Orthorhombic Ti3VW2Rh3Ga3 from first principles

Ti3VW2Rh3Ga3 was derived from TiVRhGa (F-43m) by replacing 66.7% of the V by W in an ordered pattern.

The geometry is from r2SCAN (500 eV cutoff) under symmetry constraints. Values from the hybrid HSE06 and PBEsol follow a separate relaxation.

Computing times, on virtual CPUs of a shared AMD EPYC server
Method | k-points | One run
r2SCAN | 7×7×7 | 3.8 min on 2 CPUs
PBEsol | 7×7×7 | 3.5 min on 1 CPU
HSE06 | 7×7×7 | 2.6 min on 16 CPUs
HISS | 7×7×7 | 3.2 min on 16 CPUs
PBEsol+DMFT (w2dynamics) | 8×8×8 | not given
One run is the wall time to compute the 12-atom cell from scratch, at fixed geometry with those k-points, plus any analysis of its bands, orbitals and charges, which differs between methods. DMFT's k-points and times are for primitive cells, which can have fewer atoms, and one run covers its bands and all the iterations of its loop.

r2SCAN tends to overstate a metal's moments. HSE06 tends to make a metal's bands too wide and its moments too large, so a GGA is often nearer to measurement. Bulk Ti3VW2Rh3Ga3 was computed with parallel spins. At its relaxed geometry under PBEsol, the lower of two antiparallel starts ends about 15 meV per magnetic atom lower, so the moment, gap and stability given are not the ground state's. That test may not hold for r2SCAN, which finds much larger moments.

The crystal is orthorhombic (Imm2). Its primitive cell in extended XYZ format, in Å:
12
Lattice="0 -3.1023 3.1023 -6.1284 0 0 3.0642 -6.2068 -3.1045" pbc="T T T"
Ti -0.024 0 0
Ti -3.053 -3.086 0.016
Ti 0.011 -6.223 -0.018
V -4.609 -1.551 1.551
W -1.525 -4.657 1.548
W 1.539 -4.652 -1.55
Ga -0.011 -3.114 -0.012
Ga -3.075 -6.195 0.01
Ga -3.045 0 0
Rh -1.539 -4.661 -1.558
Rh -1.515 -1.551 1.551
Rh -4.604 -4.648 1.556

Method | Formation energy (eV/atom) | Spin moment per atom (μB) | Volume per atom (Å³) | Bulk modulus (GPa)
r2SCAN | −0.376 | 0.54 | 14.75 | n/a
HSE06 | −0.508 | 0.56 | 14.71 | n/a
PBEsol | −0.296 | 0.34 | 14.44 | 194

It has no band gap in r2SCAN, and the states at the Fermi level are mainly W d and Ti d. It has none in HSE06 or HISS either. Dynamical mean-field theory (PBEsol+DMFT in w2dynamics; U = 4.5 eV and J = 0.67 eV on Rh d; U = 3.7 eV and J = 0.57 eV on Ti d; U = 4.9 eV and J = 0.64 eV on V d) describes the paramagnet at 600 K. Such results depend on U and J. The paramagnet is a metal whose carriers scatter off the localised d electrons of V, so no mass enhancement is given. It has unscreened d moments of up to 2.8 μB.

At 0 K, r2SCAN finds no imaginary vibration at the zone centre. Its r2SCAN energy of mixing from TiVRhGa and TiWRhGa in the F-43m structure is −12 meV/atom.